Orthorhombic Ba2YNi3O7 from first principles

The starting structure is Materials Project mp-1048426.

Method
VASP relaxed the atoms and the lattice in PBE+U, with PBE PAW potentials (O, Ni_pv, Y_sv, Ba_sv_GW), a 520 eV cutoff, Gaussian smearing of 0.05 eV, U = 6.2 eV on Ni d and 6×6×2 k-points along the computed cell's own vectors. r2SCAN was run once at that geometry, with no U, from the same starting spins. The spins are collinear and spin–orbit coupling is left out, so no moment has an orbital part. An atom's moment is the part within a sphere round it, so the atoms' moments needn't add up to the cell's. In a test, such moments on V to Ni lay typically 0.2 to 0.4 μB from measured ordered moments. In a test, a search of spin orders like the one below ended with antiparallel spins for three in four known antiferromagnets, and with parallel ones for seven in eight ferromagnets.

Computing times, on virtual CPUs of a shared server
Method | k-points | Work | Runs | Total CPU time
PBE+U (VASP) | 6×6×2 | 1 cell of 13 atoms, relaxed | 23 | 20 h
r2SCAN (VASP) | 6×6×2 | 1 cell of 13 atoms, fixed geometry | 1 | 3.5 h
A total includes any relaxation, mostly from another method's geometry, and further runs for band edges, spin states, other properties or references, whose cells and meshes can differ.

In a metal, r2SCAN tends to overstate moments. The PBE+U formation energy is against the pure elements, each relaxed by the same method but with no U on Ni. It includes the fitted corrections of Wang et al. (2021) that the Materials Project uses: −0.687 eV for each O and −2.541 eV for each Ni. In a test on known compounds, such values lay typically 0.05 eV per atom from measured enthalpies, and over 0.18 in one case of ten. It doesn't show whether the crystal is stable against other compounds.

Structure
The crystal is orthorhombic (Pmmm). Its 13-atom cell in POSCAR format:
Ba2YNi3O7
1.0
3.8652 0 0
0 3.9861 0
0 0 11.4888
O Ni Y Ba
7 3 1 2
Direct
0 0 0.5
0.5 0.5 0.1232
0.5 0.5 0.8768
0 0 0.1244
0 0 0.8756
0 0.5 0.3369
0 0.5 0.6631
0 0.5 0.1582
0 0.5 0.8418
0 0.5 0.5
0.5 0 0
0.5 0 0.3173
0.5 0 0.6827

Spin moments in μB, in the same order of atoms:
PBE+U: −0.07 −0.01 −0.01 −0.02 −0.02 0.04 0.04 1.68 1.68 1.58 0.01 0.00 0.00
r2SCAN: −0.01 0.06 0.06 0.05 0.05 0.17 0.17 1.50 1.50 1.28 0.00 0.00 0.00

Results
Property | Method and value
Net spin moment of the 13-atom cell | PBE+U gives 5.00 μB, r2SCAN gives 4.97 μB
Formation energy | PBE+U gives −2.232 eV/atom
Volume | PBE+U gives 13.62 Å³ per atom

In PBE+U the state given has parallel spins, and no gap or one of under 0.1 eV. Its spins started with sizes of 3 μB on Ni. The crystal was first relaxed from a start with parallel spins, and two other patterns of signs were then tried at that geometry. The first state is the one given. The nearest other had antiparallel spins that cancel, and lay 6 meV per atom of Ni above it. So small a difference leaves the true order open. The relaxation kept the symmetry of the atoms and their starting spins. Any distortions of under 0.02 Å were then averaged out.